Crystal record: Al6Sb5As (P31m)

This crystal was modelled from AlSb (P63mc) by replacing 16.7% of the Sb by As in an ordered pattern.

Method
Structure relaxed by PBEsol in the program VASP. Also run on that structure: the hybrid PBE0@PBE (GPAW).

Computing times, on virtual CPUs of a shared server
Method | k-points | One run
PBEsol (VASP) | 4×4×4 | not given
PBE0@PBE (GPAW) | 2×2×2 | 2.1 min on 2 CPUs
One run is the wall time to compute the 12-atom cell from scratch, at fixed geometry with those k-points, plus any analysis of its bands, orbitals and charges, which differs between methods.

Structure
{"space_group": "P31m (No. 157)", "abc_angstrom": [7.43, 7.43, 7.063], "angles": [90, 90, 120], "sites": [["Al", "1a", 0, 0, 0.4758], ["Al", "2b", 0.3333, 0.6667, 0.5031], ["Al", "3c", 0, 0.3148, 0.005], ["As", "1a", 0, 0, 0.1238], ["Sb", "2b", 0.3333, 0.6667, 0.1249], ["Sb", "3c", 0, 0.3269, 0.6262]]}

Stability
At 0 K, PBEsol finds no imaginary vibration at the zone centre. Its PBEsol energy of mixing from AlSb and AlAs in the P63mc structure is +9 meV/atom.

Properties
Property | Method and value
Band gap (eV) | PBEsol gives 0.88, PBE0@PBE gives 2.20
Formation energy (eV/atom) | PBEsol gives −0.151
Volume per atom (Å³) | PBEsol gives 28.14
Bulk modulus (GPa) | PBEsol gives 56
Harmonic-mean electron mass (m_e) | PBEsol gives 0.127
Harmonic-mean hole mass (m_e) | PBEsol gives 0.22
Shear modulus (GPa) | PBEsol gives 29

In PBEsol the gap is direct in this ordered cell; the valence edge is mainly Sb p; the conduction edge is mainly Al s and Sb s.